Relaxed structures: LaAlO3

Biaxial strain was applied to LaAlO3 in the (0001) plane. Positive strain is tensile. The atoms and the rest of the lattice relaxed, so that the only stress is the imposed one.

LaAlO3 (R-3c), relaxed in PBE+D3(BJ) (CP2K):
{"group": "R-3c", "cell": {"a": 5.38, "c": 13.117}, "sites": [["Al", "6b", 0, 0, 0], ["La", "6a", 0, 0, 0.25], ["O", "18e", 0, 0.4658, 0.25]]}

LaAlO3 (R-3c), -0.5% biaxial strain in the (0001) plane, relaxed in PBEsol (Quantum ESPRESSO):
{"group": "R-3c", "cell": {"a": 5.333, "c": 13.092}, "sites": [["Al", "6b", 0, 0, 0], ["La", "6a", 0, 0, 0.25], ["O", "18e", 0, 0.4658, 0.75]]}

LaAlO3 (R-3c), -0.5% biaxial strain in the (0001) plane, relaxed in PBE+D3(BJ) (CP2K):
{"group": "R-3c", "cell": {"a": 5.354, "c": 13.144}, "sites": [["Al", "6b", 0, 0, 0], ["La", "6a", 0, 0, 0.25], ["O", "18e", 0, 0.4685, 0.75]]}

LaAlO3 (R-3c), +0.5% biaxial strain in the (0001) plane, relaxed in PBEsol (Quantum ESPRESSO):
{"group": "R-3c", "cell": {"a": 5.386, "c": 13.03}, "sites": [["Al", "6b", 0, 0, 0], ["La", "6a", 0, 0, 0.25], ["O", "18e", 0, 0.4617, 0.25]]}

LaAlO3 (R-3c), +0.5% biaxial strain in the (0001) plane, relaxed in PBE+D3(BJ) (CP2K):
{"group": "R-3c", "cell": {"a": 5.407, "c": 13.09}, "sites": [["Al", "6b", 0, 0, 0], ["La", "6a", 0, 0, 0.25], ["O", "18e", 0, 0.4631, 0.25]]}

LaAlO3 (R-3c), +1% biaxial strain in the (0001) plane, relaxed in PBEsol (Quantum ESPRESSO):
{"group": "R-3c", "cell": {"a": 5.413, "c": 12.998}, "sites": [["Al", "6b", 0, 0, 0], ["La", "6a", 0, 0, 0.25], ["O", "18e", 0, 0.4599, 0.25]]}

LaAlO3 (R-3c), +1% biaxial strain in the (0001) plane, relaxed in PBE+D3(BJ) (CP2K):
{"group": "R-3c", "cell": {"a": 5.434, "c": 13.064}, "sites": [["Al", "6b", 0, 0, 0], ["La", "6a", 0, 0, 0.25], ["O", "18e", 0, 0.4612, 0.25]]}

LaAlO3 (R-3c), +1% biaxial strain in the (0001) plane, other dimensions held, relaxed in PBEsol (Quantum ESPRESSO):
{"group": "R-3c", "cell": {"a": 5.413, "c": 13.06}, "sites": [["Al", "6b", 0, 0, 0], ["La", "6a", 0, 0, 0.25], ["O", "18e", 0, 0.4598, 0.25]]}

LaAlO3 (R-3c), +1% biaxial strain in the (0001) plane, other dimensions held, relaxed in PBE+D3(BJ) (CP2K):
{"group": "R-3c", "cell": {"a": 5.434, "c": 13.117}, "sites": [["Al", "6b", 0, 0, 0], ["La", "6a", 0, 0, 0.25], ["O", "18e", 0, 0.4611, 0.25]]}
